Magnetic moments of RbFeInF6 (Imma)

The starting structure is that of CsCuTlF6 (Imma), with Cu replaced by Fe, Tl replaced by In, and Cs replaced by Rb.

VASP relaxed the atoms and the lattice in PBE+U, with PBE PAW potentials (F, Fe_pv, Rb_sv, In_d), a 520 eV cutoff, Gaussian smearing of 0.05 eV, U = 5.3 eV on Fe d and 4×4×4 k-points along the computed cell's own vectors. r2SCAN was run once at that geometry, with no U, from the same starting spins. The spins are collinear and spin–orbit coupling is left out, so no moment has an orbital part. An atom's moment is the part within a sphere round it, so the atoms' moments needn't add up to the cell's. In a test, such moments on V to Ni lay typically 0.2 to 0.4 μB from measured ordered moments. In a test, a search of spin orders like the one below ended with antiparallel spins for three in four known antiferromagnets, and with parallel ones for seven in eight ferromagnets.

Computing times, on virtual CPUs of a shared server
Method | k-points | Work | Runs | Total CPU time
PBE+U (VASP) | 4×4×4 | 1 cell of 18 atoms, relaxed | 5 | 16 h
r2SCAN (VASP) | 4×4×4 | 1 cell of 18 atoms, fixed geometry | 1 | 2.2 h
A total includes any relaxation, mostly from another method's geometry, and further runs for band edges, spin states, other properties or references, whose cells and meshes can differ.

A machine-learned potential finds that the relaxed structure, once disturbed, distorts and gains about 12 meV per atom or more. The PBE+U formation energy is against the pure elements, each relaxed by the same method but with no U on Fe. It includes the fitted corrections of Wang et al. (2021) that the Materials Project uses: −0.462 eV for each F and −2.256 eV for each Fe. In a test on known compounds, such values lay typically 0.05 eV per atom from measured enthalpies, and over 0.18 in one case of ten. It doesn't show whether the crystal is stable against other compounds.

Net spin moment of the 18-atom cell: PBE+U gives 0.00 μB, r2SCAN gives 0.00 μB
Formation energy: PBE+U gives −2.835 eV/atom
Volume: PBE+U gives 18.28 Å³ per atom

In PBE+U the state given has antiparallel spins that cancel, and a gap at the computed k-points. Its spins started with sizes of 5 μB on Fe. The crystal was first relaxed from a start with parallel spins, and one other pattern of signs was then tried at that geometry. That lay 8 meV per atom of Fe below the first state, so it was relaxed in its turn and is the one given. The first had parallel spins, with a net moment of 8.00 μB for this cell. So small a difference leaves the true order open. The relaxation kept the symmetry of the atoms and their starting spins. Any distortions of under 0.02 Å were then averaged out.

The crystal is orthorhombic (Imma). Its 18-atom cell in extended XYZ format, in Å:
18
Lattice="-3.7404 3.9698 5.5402 3.7404 -3.9698 5.5402 3.7404 3.9698 -5.5402" pbc="T T T"
F 0 1.985 0.804
F 0 1.985 7.578
F 2.192 -0.434 4.206
F -2.192 4.404 4.206
F 1.548 3.535 -1.334
F 2.192 4.404 4.206
F 3.74 1.985 4.736
F 3.74 1.985 -2.038
F 1.548 4.404 1.334
F 5.933 -0.434 1.334
F 2.192 0.434 6.874
F 1.548 -0.434 1.334
Fe 1.87 1.985 -2.77
Fe 1.87 -1.985 2.77
Rb 3.74 1.985 0.911
Rb 0 1.985 4.63
In 0 0 0
In 0 3.97 0

Spin moments in μB, in the same order of atoms:
PBE+U: 0.00 0.00 −0.01 0.01 0.01 −0.01 0.00 0.00 −0.01 0.01 0.01 −0.01 3.78 −3.78 0.00 0.00 0.00 0.00
r2SCAN: 0.00 0.00 −0.02 0.02 0.02 −0.02 0.00 0.00 −0.02 0.02 0.02 −0.02 3.69 −3.69 0.00 0.00 0.00 0.00